Computed properties of Co3Ni3Sb2 (P4mm)

The starting structure is that of Ni3Fe (Pm-3m), with half of the Ni replaced by Co and Fe replaced by Sb in one ordered arrangement.

Method
The geometry is from PBEsol (VASP, 500 eV cutoff) under symmetry constraints. Values from the machine-learned potential PET-OMat-S follow a separate relaxation.

Computing times, on virtual CPUs of a shared server
Method | k-points | One run
PBEsol (VASP) | 10×10×5 | 2.7 min on 4 CPUs
PET-OMat-S | n/a | under 1 s on 1 CPU
One run is the wall time to compute the 8-atom cell from scratch, at fixed geometry with those k-points, plus any analysis of its bands, orbitals and charges, which differs between methods.

The density of states is a broadened average over interpolated bands, and can be 20% or more from the value at the Fermi level itself. Bulk Co3Ni3Sb2 was computed with parallel spins. At its relaxed geometry under PBEsol, one antiparallel start ends about 20 meV per magnetic atom higher, and no other order was tried. The k-mesh alone can make changes of about 3% in the density of states, so its trend here is hardly resolved.

Structure
The crystal is tetragonal (P4mm). Its primitive cell in extended XYZ format, in Å:
8
Lattice="3.6628 0 0 0 3.6628 0 0 0 7.3161" pbc="T T T"
Co 1.831 0 1.835
Co 0 1.831 1.835
Co 1.831 1.831 3.641
Ni 1.831 1.831 0
Ni 1.831 0 5.483
Ni 0 1.831 5.483
Sb 0 0 0.04
Sb 0 0 3.631

Stability
At 0 K, PET-OMat-S finds no imaginary vibration in a supercell of 32 atoms.

Properties
Property | PBEsol | PET-OMat-S
Formation energy (eV/atom) | −0.090 | −0.037
Bulk modulus (GPa) | n/a | 176
Density of states within 0.4 eV of E_F (states/eV per atom) | 0.89 | n/a